Relaxed structures: TiCoSi

Shear strain was applied to TiCoSi between [11-20] and [0001]. The strain is the decrease of the right angle between them, in hundredths of a radian. Only the atoms relaxed in the strained cells.

TiCoSi (P-62m), relaxed in r2SCAN (VASP):
{"group": "P-62m", "cell": {"a": 5.974, "c": 3.704}, "sites": [["Co", "3g", 0, 0.7577, 0.5], ["Si", "1a", 0, 0, 0], ["Si", "2d", "1/3", "2/3", 0.5], ["Ti", "3f", 0, 0.4358, 0]]}

TiCoSi (P-62m), +0.75% shear strain between [11-20] and [0001], relaxed in r2SCAN (VASP):
{"group": "Cm", "cell": {"a": 5.974, "b": 10.347, "c": 3.704, "beta": 90.43}, "sites": [["Co", "2a", 0.2423, 0, 0.5013], ["Co", "4b", 0.3788, 0.3788, 0.4993], ["Si", "2a", 0, 0, 0], ["Si", "4b", 0, 0.3333, 0.5], ["Ti", "2a", 0.0642, 0.5, 0.0008], ["Ti", "4b", 0.2179, 0.2179, 0.9996]]}

TiCoSi (P-62m), +0.75% shear strain between [11-20] and [0001], relaxed in PBEsol (VASP):
{"group": "Cm", "cell": {"a": 5.954, "b": 10.313, "c": 3.682, "beta": 90.43}, "sites": [["Co", "2a", 0.2422, 0, 0.5015], ["Co", "4b", 0.3789, 0.3789, 0.4993], ["Si", "2a", 0.5, 0.5, 0], ["Si", "4b", 0, 0.3333, 0.5], ["Ti", "2a", 0.0649, 0.5, 0.0009], ["Ti", "4b", 0.2175, 0.2175, 0.9996]]}

TiCoSi (P-62m), +1.5% shear strain between [11-20] and [0001], relaxed in r2SCAN (VASP):
{"group": "Cm", "cell": {"a": 5.974, "b": 10.347, "c": 3.704, "beta": 90.86}, "sites": [["Co", "2a", 0.2423, 0, 0.5026], ["Co", "4b", 0.3789, 0.3788, 0.4987], ["Si", "2a", 0.5, 0.5, 0], ["Si", "4b", 0, 0.3334, 0.5], ["Ti", "2a", 0.0642, 0.5, 0.0017], ["Ti", "4b", 0.2179, 0.2179, 0.9992]]}

TiCoSi (P-62m), +1.5% shear strain between [11-20] and [0001], relaxed in PBEsol (VASP):
{"group": "Cm", "cell": {"a": 5.955, "b": 10.313, "c": 3.682, "beta": 90.86}, "sites": [["Co", "2a", 0.2422, 0, 0.503], ["Co", "4b", 0.3789, 0.3789, 0.4985], ["Si", "2a", 0.5, 0.5, 0], ["Si", "4b", 0, 0.3334, 0.5], ["Ti", "2a", 0.0649, 0.5, 0.0018], ["Ti", "4b", 0.2175, 0.2175, 0.9991]]}

TiCoSi (P-62m), +2.25% shear strain between [11-20] and [0001], relaxed in r2SCAN (VASP):
{"group": "Cm", "cell": {"a": 5.974, "b": 10.347, "c": 3.704, "beta": 91.29}, "sites": [["Co", "2a", 0.2423, 0, 0.5039], ["Co", "4b", 0.3789, 0.3788, 0.498], ["Si", "2a", 0.4999, 0.5, 0], ["Si", "4b", 0, 0.3334, 0.5], ["Ti", "2a", 0.0641, 0.5, 0.0025], ["Ti", "4b", 0.2179, 0.2179, 0.9988]]}

TiCoSi (P-62m), +2.25% shear strain between [11-20] and [0001], relaxed in PBEsol (VASP):
{"group": "Cm", "cell": {"a": 5.955, "b": 10.313, "c": 3.682, "beta": 91.29}, "sites": [["Co", "2a", 0.2422, 0, 0.5044], ["Co", "4b", 0.379, 0.3789, 0.4977], ["Si", "2a", 0.4999, 0.5, 0], ["Si", "4b", 0.0001, 0.3334, 0.5], ["Ti", "2a", 0.0648, 0.5, 0.0027], ["Ti", "4b", 0.2175, 0.2175, 0.9987]]}
